Crystal record: Ta3Ti2Tl3 (Amm2)

This crystal was modelled from Ti5In3 (Cmmm) by replacing In by Tl, then replacing 60% of the Ti by Ta in an ordered pattern.

The geometry is from PBEsol (Quantum ESPRESSO, 50 Ry cutoff) under symmetry constraints. Single-point runs followed with r2SCAN (VASP).

Computing times, on virtual CPUs of a shared AMD EPYC server
Method | k-points | One run
PBEsol (Quantum ESPRESSO) | 7×7×9 | 5.5 min on 8 CPUs
r2SCAN (VASP) | 7×7×9 | not given
mTASK (VASP) | 7×7×9 | not given
HSE06 (VASP) | 4×4×5 | not given
One run is the wall time to compute the 8-atom cell from scratch, at fixed geometry with those k-points, plus any analysis of its bands, orbitals and charges, which differs between methods.

The cell's proportions changed by 31% as it relaxed. The density of states is a broadened average over interpolated bands, and can be 20% or more from the value at the Fermi level itself.

The crystal is orthorhombic (Amm2). Its primitive cell in extended XYZ format, in Å:
8
Lattice="3.8898 -4.452 0 3.8898 4.452 0 0 0 4.3151" pbc="T T T"
Ti 3.89 -4.452 0
Ti 3.89 2.186 2.158
Ta 5.798 -2.224 0
Ta 1.982 -2.224 0
Ta 3.89 -2.196 2.158
Tl 3.89 0.047 0
Tl 1.789 -0.02 2.158
Tl 5.99 -0.02 2.158

Property | PBEsol | r2SCAN
Formation energy (eV/atom) | 0.272 | n/a
Volume per atom (Å³) | 18.68 | n/a
Density of states within 0.4 eV of E_F (states/eV per atom) | 0.77 | 0.68

It has no band gap in PBEsol, and the states at the Fermi level are mainly Ti d and Ta d. The machine-learned potential PET-OMat-S has no result, as it relaxes the crystal to another structure.

In PBEsol it is unstable against its elements.